Relaxed structures: GeSiCSn

In GeSiCSn, every Si atom was replaced by Ti, Hf, Ta or Pb. Each began in the structure of GeSiCSn, and the atoms and the lattice relaxed within its symmetry.

GeTiCSn (P3m1), held on the lattice of GeSiCSn, relaxed in PBEsol (GPAW):
{"group": "P3m1", "cell": {"a": 3.708, "c": 6.182}, "sites": [["C", "1a", 0, 0, 0.1275], ["Ge", "1c", "2/3", "1/3", 0.6314], ["Sn", "1c", "2/3", "1/3", 0.046], ["Ti", "1a", 0, 0, 0.4451]]}
